Sm2CuS4 (I4/mmm)

This crystal was modelled from Ce2CuS4 (Fmmm; itself made from La2CuO4 by substitution) by replacing Ce by Pr, then replacing Pr by Sm.

Method
PBEsol: plane-wave DFT (VASP), gave the structure
PET-OMat-S: machine-learned potential, relaxed for itself

Computing times, on virtual CPUs of a shared server
Method | k-points | One run
PBEsol (VASP) | 8×8×8 | 4.4 min on 16 CPUs
PET-OMat-S | n/a | under 1 s on 1 CPU
One run is the wall time to compute the 7-atom cell from scratch, at fixed geometry with those k-points, plus any analysis of its bands, orbitals and charges, which differs between methods.

A machine-learned potential finds that this structure, once disturbed, distorts and gains at least 92 meV per atom. The density of states is a broadened average over interpolated bands, and can be 20% or more from the value at the Fermi level itself. The formation energy's elemental references include the S8 molecule. PBEsol: Without U the 4f levels lie too near the Fermi level. The spins were started parallel, and another order may lie lower.

Structure
The crystal is tetragonal (I4/mmm). Its primitive cell in extended XYZ format, in Å:
7
Lattice="3.1002 3.1002 0 -3.1002 3.1002 0 3.1002 0 7.3069" pbc="T T T"
S 1.55 1.55 0
S -1.55 1.55 0
S 3.1 3.1 2.579
S 0 3.1 4.728
Cu 0 0 0
Sm 3.1 3.1 5.319
Sm 0 3.1 1.988

Properties
Method | Formation energy (eV/atom) | Spin moment per atom (μB) | Volume per atom (Å³) | Density of states at E_F (states/eV per atom)
PBEsol | −1.319 | 1.47 | 20.07 | 2.51
PET-OMat-S | −1.365 | n/a | 20.90 | n/a

It has no band gap in PBEsol, and the states at the Fermi level are mainly Sm f.

Stability
At 0 K, PET-OMat-S finds it unstable, with imaginary vibration at the zone centre (down to 123i cm⁻¹).